Relaxed structures: HfZrGeSiO8

A uniaxial stress strained HfZrGeSiO8 along [001]. Positive strain is tensile. Indices refer to the conventional cell of the ordered crystal (I-4). The atoms and the rest of the lattice relaxed, so that the only stress is the imposed one.

HfZrGeSiO8 (I-4), -0.8% uniaxial strain along [001], relaxed in PBEsol (ABINIT):
{"group": "I-4", "cell": {"a": 4.797, "c": 10.363}, "sites": [["Ge", "2d", 0, 0.5, 0.75], ["Hf", "2b", 0, 0, 0.5], ["O", "8g", 0.1667, 0.7762, 0.6672], ["O", "8g", 0.167, 0.2515, 0.079], ["Si", "2a", 0, 0, 0], ["Zr", "2c", 0, 0.5, 0.25]]}

HfZrGeSiO8 (I-4), -1.6% uniaxial strain along [001], relaxed in PBEsol (ABINIT):
{"group": "I-4", "cell": {"a": 4.806, "c": 10.28}, "sites": [["Ge", "2d", 0, 0.5, 0.75], ["Hf", "2b", 0, 0, 0.5], ["O", "8g", 0.1663, 0.7762, 0.667], ["O", "8g", 0.1664, 0.2514, 0.0794], ["Si", "2a", 0, 0, 0], ["Zr", "2c", 0, 0.5, 0.25]]}

HfZrGeSiO8 (I-4), -2.4% uniaxial strain along [001], relaxed in PBEsol (ABINIT):
{"group": "I-4", "cell": {"a": 4.816, "c": 10.196}, "sites": [["Ge", "2d", 0, 0.5, 0.75], ["Hf", "2b", 0, 0, 0.5], ["O", "8g", 0.1659, 0.7761, 0.6667], ["O", "8g", 0.1659, 0.2513, 0.0797], ["Si", "2a", 0, 0, 0], ["Zr", "2c", 0, 0.5, 0.25]]}

HfZrGeSiO8 (I-4), -2.4% uniaxial strain along [001], other dimensions held, relaxed in PBEsol (ABINIT):
{"group": "I-4", "cell": {"a": 4.788, "c": 10.196}, "sites": [["Ge", "2d", 0, 0.5, 0.75], ["Hf", "2b", 0, 0, 0.5], ["O", "8g", 0.1666, 0.7757, 0.6664], ["O", "8g", 0.1667, 0.2511, 0.08], ["Si", "2a", 0, 0, 0], ["Zr", "2c", 0, 0.5, 0.25]]}
